Relaxed structures: NiAgIn

A uniaxial stress strained NiAgIn along [1-100]. Positive strain is tensile. The atoms and the rest of the lattice relaxed, so that the only stress is the imposed one.

NiAgIn (P3m1), -2% uniaxial strain along [1-100], relaxed in PBEsol (VASP):
{"group": "Cm", "cell": {"a": 7.517, "b": 4.5, "c": 5.539, "beta": 92.09}, "sites": [["Ag", "2a", 0.3339, 0, 0.3247], ["Ag", "2a", 0.4988, 0.5, 0.5154], ["In", "2a", 0.1689, 0.5, 0.1628], ["In", "2a", 0.332, 0, 0.8161], ["Ni", "2a", 0.1664, 0.5, 0.6824], ["Ni", "2a", 0.5, 0.5, 0.9986]]}

NiAgIn (P3m1), -1% uniaxial strain along [1-100], relaxed in PBEsol (VASP):
{"group": "Cm", "cell": {"a": 7.597, "b": 4.464, "c": 5.53, "beta": 91.02}, "sites": [["Ag", "2a", 0.3336, 0, 0.3243], ["Ag", "2a", 0.4994, 0.5, 0.5158], ["In", "2a", 0.1678, 0.5, 0.1627], ["In", "2a", 0.3326, 0, 0.8159], ["Ni", "2a", 0, 0, 0.9997], ["Ni", "2a", 0.1665, 0.5, 0.6817]]}

NiAgIn (P3m1), +1% uniaxial strain along [1-100], relaxed in PBEsol (VASP):
{"group": "Cm", "cell": {"a": 7.751, "b": 4.39, "c": 5.524, "beta": 91.34}, "sites": [["Ag", "2a", 0.1671, 0.5, 0.3241], ["Ag", "2a", 0.4996, 0.5, 0.5156], ["In", "2a", 0.1658, 0.5, 0.8158], ["In", "2a", 0.3344, 0, 0.163], ["Ni", "2a", 0.3332, 0, 0.6815], ["Ni", "2a", 0.4998, 0.5, 0.9998]]}

NiAgIn (P3m1), +2% uniaxial strain along [1-100], relaxed in PBEsol (VASP):
{"group": "Cm", "cell": {"a": 7.829, "b": 4.349, "c": 5.527, "beta": 92.76}, "sites": [["Ag", "2a", 0.1676, 0.5, 0.3244], ["Ag", "2a", 0.4994, 0.5, 0.5151], ["In", "2a", 0.1649, 0.5, 0.816], ["In", "2a", 0.3355, 0, 0.1634], ["Ni", "2a", 0.3331, 0, 0.682], ["Ni", "2a", 0.4994, 0.5, 0.999]]}

NiAgIn (P3m1), +2% uniaxial strain along [1-100], other dimensions held, relaxed in PBEsol (VASP):
{"group": "Cm", "cell": {"a": 7.827, "b": 4.43, "c": 5.524, "beta": 90.0}, "sites": [["Ag", "2a", 0.1667, 0.5, 0.6769], ["Ag", "2a", 0.4983, 0.5, 0.4842], ["In", "2a", 0.1658, 0.5, 0.1848], ["In", "2a", 0.3353, 0, 0.8364], ["Ni", "2a", 0.0021, 0, 0.9992], ["Ni", "2a", 0.3319, 0, 0.3185]]}
